Computed properties of Nb3Ni2AgAl15 (Cm)

This crystal was modelled from TiNiAl5 (R3m; itself made from Al by substitution) by replacing 33.3% of the Ni by Ag in an ordered pattern, then replacing Ti by Nb.

Method
The DFT code relaxed the cell in r2SCAN, with the DFT code's soft PAW datasets, plane waves to 500 eV, Gaussian smearing of 0.1 eV. A copy was also relaxed with the hybrid HSE06 and PBEsol.

Computing times, on virtual CPUs of a shared AMD EPYC server
Method | k-points | One run
r2SCAN | 8×8×2 | 3.4 min on 1 CPU
PBEsol | 8×8×2 | 2.1 min on 1 CPU
r2SCAN (second run) | 8×8×2 | 2.4 min on 1 CPU
HSE06 | 8×8×2 | 2 min on 8 CPUs
One run is the wall time to compute the 21-atom cell from scratch, at fixed geometry with those k-points, plus any analysis of its bands, orbitals and charges, which differs between methods.

The properties listed below are for a state with no moment on Ni. HSE06 tends to make a metal's bands too wide and its moments too large, so a GGA is often nearer to measurement. The density of states is a broadened average over interpolated bands, and can be 20% or more from the value at the Fermi level itself.

Structure
The crystal is monoclinic, Cm (No. 8), with a = 5.036 Å, b = 8.737 Å, c = 15.216 Å, β = 96.4°. Its sites are Al 2a (0.992, 0, 0.9893), 4b (0.497, 0.165, 0.9894), 2a (0.255, 0, 0.8388), 4b (0.292, 0.321, 0.8388), 4b (0.353, 0.177, 0.5865), 2a (0.883, 0, 0.5864), 2a (0.150, 0, 0.4400), 4b (0.145, 0.335, 0.4400), 4b (0.431, 0.333, 0.2925), 2a (0.431, 0, 0.2920); Nb 4b (0.213, 0.167, 0.1415), 2a (0.713, 0, 0.1409); Ag 2a (0.572, 0, 0.7127); Ni 4b (0.071, 0.167, 0.7112).

Properties
Method | Formation energy (eV/atom) | Volume per atom (Å³) | Density of states within 0.4 eV of E_F (states/eV per atom)
r2SCAN | −0.124 | 15.84 | 0.41
HSE06 | −0.157 | 15.99 | 0.32
PBEsol | −0.128 | 15.80 | 0.45

It has no band gap in r2SCAN, and the states at the Fermi level are mainly Al p and Nb d. It has none in HSE06 either.

Stability
At 0 K, the machine-learned potential SevenNet-0 finds no imaginary vibration at the zone centre.